GdRu4P12 (Im-3)

The starting structure is that of LaOs4As12 (Im-3), with La replaced by Gd, Os replaced by Ru, and As replaced by P.

VASP relaxed the atoms and the lattice in PBE+U, with PBE PAW potentials (P, Ru_pv, Gd), a 520 eV cutoff, Gaussian smearing of 0.1 eV, U = 6 eV on Gd f and 5×5×5 k-points along the computed cell's own vectors. The spins are collinear and spin–orbit coupling is left out, so no moment has an orbital part. An atom's moment is the part within a sphere round it, so the atoms' moments needn't add up to the cell's.

Computing times, on virtual CPUs of a shared Intel Xeon server
Method | k-points | Work | Runs | Total CPU time
PBE+U (VASP) | 5×5×5 | 1 cell of 17 atoms, relaxed | 2 | 16 min
A total includes any relaxation, mostly from another method's geometry, and further runs for band edges, spin states, other properties or references, whose cells and meshes can differ.

The PBE+U formation energy is against the pure elements, each relaxed by the same method, and has no fitted corrections. In a test on known compounds, such values lay typically 0.05 eV per atom from measured enthalpies, and over 0.18 in one case of ten. It doesn't show whether the crystal is stable against other compounds.

The crystal is cubic (Im-3). Its 17-atom cell in fractional coordinates:
a, b, c = 6.998, 6.998, 6.998 Å; α, β, γ = 109.47°, 109.47°, 109.47°
P 0.3571 0.2139 0.8568
P 0.6429 0.7861 0.1432
P 0.6429 0.4997 0.8568
P 0.3571 0.5003 0.1432
P 0.2139 0.8568 0.3571
P 0.7861 0.1432 0.6429
P 0.4997 0.8568 0.6429
P 0.5003 0.1432 0.3571
P 0.8568 0.3571 0.2139
P 0.1432 0.6429 0.7861
P 0.8568 0.6429 0.4997
P 0.1432 0.3571 0.5003
Ru 0 0 0.5
Ru 0.5 0 0
Ru 0 0.5 0
Ru 0.5 0.5 0.5
Gd 0 0 0

Spin moments in μB, in the same order of atoms:
PBE+U: −0.01 −0.01 −0.01 −0.01 −0.01 −0.01 −0.01 −0.01 −0.01 −0.01 −0.01 −0.01 −0.03 −0.03 −0.03 −0.03 6.88

Net spin moment of the 17-atom cell: PBE+U gives 6.92 μB
Formation energy: PBE+U gives −0.658 eV/atom
Volume: PBE+U gives 15.52 Å³ per atom

In PBE+U the state given has parallel spins, and no gap or one of under 0.1 eV. Its spins started with sizes of 7 μB on Gd. The crystal was relaxed from a start with parallel spins. No other order was tried, so the true one is left open. The relaxation kept the symmetry of the atoms and their starting spins. Any distortions of under 0.02 Å were then averaged out.

The measured lattice constant a is 8.0375 Å (quoted by Matsuhira et al., 2009; the middle of 3 reports), while PBE+U gives 8.081 Å.